Crystal record: Ti5Co4Sb4 (R3m)

The starting structure is that of Ti5Fe4Sb4 (R3m), with Fe replaced by Co.

VASP relaxed the atoms and the lattice in PBE, with PBE PAW potentials (Ti_pv, Co, Sb), a 520 eV cutoff, Gaussian smearing of 0.1 eV and 7×7×7 k-points along the computed cell's own vectors. The spins are collinear and spin–orbit coupling is left out, so no moment has an orbital part. An atom's moment is the part within a sphere round it, so the atoms' moments needn't add up to the cell's. In a test, a search of spin orders like the one below ended with antiparallel spins for three in four known antiferromagnets, and with parallel ones for seven in eight ferromagnets.

Computing times, on virtual CPUs of a shared Intel Xeon server
Method | k-points | Work | Runs | Total CPU time
PBE (VASP) | 7×7×7 | 1 cell of 13 atoms, relaxed | 8 | 32 h
A total includes any relaxation, mostly from another method's geometry, and further runs for band edges, spin states, other properties or references, whose cells and meshes can differ.

The PBE formation energy is against the pure elements, each relaxed by the same method, and has no fitted corrections. In a test on known compounds, such values lay typically 0.05 eV per atom from measured enthalpies, and over 0.18 in one case of ten. It doesn't show whether the crystal is stable against other compounds.

The crystal is trigonal, R3m (No. 160, hexagonal axes), with a = 4.248 Å, c = 41.837 Å. These and the sites are of the conventional cell, and the computed one has 13 atoms.

Element | Site | Position | Spin moment in PBE (μB)
Ti | 3a | 0, 0, 0.4379 | −0.01
Ti | 3a | 0, 0, 0.6928 | 0.22
Ti | 3a | 0, 0, 0.9309 | 0.57
Ti | 3a | 0, 0, 0.1853 | 0.02
Ti | 3a | 0, 0, 0.6247 | 1.25
Co | 3a | 0, 0, 0.4977 | 0.04
Co | 3a | 0, 0, 0.7515 | 0.07
Co | 3a | 0, 0, 0.0025 | 0.34
Co | 3a | 0, 0, 0.2475 | 0.29
Sb | 3a | 0, 0, 0.3197 | −0.01
Sb | 3a | 0, 0, 0.5578 | 0.00
Sb | 3a | 0, 0, 0.8120 | 0.00
Sb | 3a | 0, 0, 0.0646 | 0.00

Net spin moment of the 13-atom cell: PBE gives 3.18 μB
Formation energy: PBE gives −0.464 eV/atom
Volume: PBE gives 16.77 Å³ per atom

In PBE the state given has parallel spins, and no gap or one of under 0.1 eV. Its spins started with sizes of 2.5 μB on Co. The crystal was first relaxed from a start with parallel spins, and two other patterns of signs were then tried at that geometry. The first state is the one given. The nearest other had antiparallel spins that cancel, and lay within 1 meV per atom of Co of it, above or below. So small a difference leaves the true order open. The relaxation kept the symmetry of the atoms and their starting spins. Any distortions of under 0.02 Å were then averaged out.